Relaxed structures: KInS2

In KInS2, a fraction x of the In atoms was replaced by Ga. Every composition used one cell of 16 atoms with 4 of these sites, and the atoms and the lattice relaxed.

KInS2 (Pna21), relaxed in PBEsol (GPAW):
{"group": "Pna2_1", "cell": {"a": 6.451, "b": 10.647, "c": 6.452}, "sites": [["In", "4a", 0.0541, 0.6251, 0.0025], ["K", "4a", 0.0027, 0.8755, 0.4485], ["S", "4a", 0.0132, 0.5894, 0.3816], ["S", "4a", 0.0718, 0.1623, 0.4305]]}

K4In3GaS8 (P1), relaxed in PBEsol (GPAW):
16
Lattice="-0.0008 -0.0067 6.4313 10.5194 -0.0024 -0.0014 -0.0015 6.4271 -0.0067" pbc="T T T"
K 9.2 2.899 0.048
S 6.238 2.305 0.078
Ga 6.579 0.035 0.367
S 1.721 2.795 0.473
S 6.945 5.956 2.588
In 1.313 3.247 2.887
S 0.921 5.692 3.143
K 6.562 2.875 3.206
K 3.964 6.104 3.2
S 9.558 2.47 3.334
In 9.144 0.025 3.554
S 3.564 2.771 3.7
S 8.661 5.963 5.939
In 3.999 3.214 6.114
S 4.458 5.651 6.342
K 1.308 6.101 6.406

K2InGaS4 (Pc), relaxed in PBEsol (GPAW):
{"group": "Pc", "cell": {"a": 6.405, "b": 6.415, "c": 12.192, "beta": 121.69}, "sites": [["Ga", "2a", 0.3837, 0.304, 0.8748], ["In", "2a", 0.1293, 0.2026, 0.1253], ["K", "2a", 0.5783, 0.2568, 0.624], ["K", "2a", 0.8254, 0.2487, 0.3761], ["S", "2a", 0.1063, 0.1704, 0.6749], ["S", "2a", 0.2688, 0.349, 0.3382], ["S", "2a", 0.4621, 0.2315, 0.078], ["S", "2a", 0.7721, 0.2613, 0.9086]]}

K4InGa3S8 (P1), relaxed in PBEsol (GPAW):
16
Lattice="-0.0049 0.015 6.3846 10.2462 0.0026 -0.0079 0.0016 6.3611 0.015" pbc="T T T"
S 5.925 2.31 0.068
K 8.976 2.895 0.052
Ga 6.352 0.043 0.312
S 1.803 2.742 0.659
S 6.769 5.923 2.552
Ga 1.338 3.262 2.87
S 0.955 5.531 3.086
K 6.363 2.87 3.203
K 3.859 6.086 3.17
S 9.456 2.487 3.286
In 8.962 0.055 3.469
S 3.341 2.732 3.862
S 8.442 5.972 5.877
Ga 3.832 3.235 6.073
S 4.286 5.501 6.269
K 1.286 6.078 6.342

KGaS2 (Pna21), relaxed in PBEsol (GPAW):
{"group": "Pna2_1", "cell": {"a": 6.355, "b": 10.105, "c": 6.317}, "sites": [["Ga", "4a", 0.047, 0.6254, 0.0094], ["K", "4a", 0.0091, 0.8767, 0.4544], ["S", "4a", 0.0175, 0.5804, 0.3679], ["S", "4a", 0.1052, 0.1745, 0.4313]]}
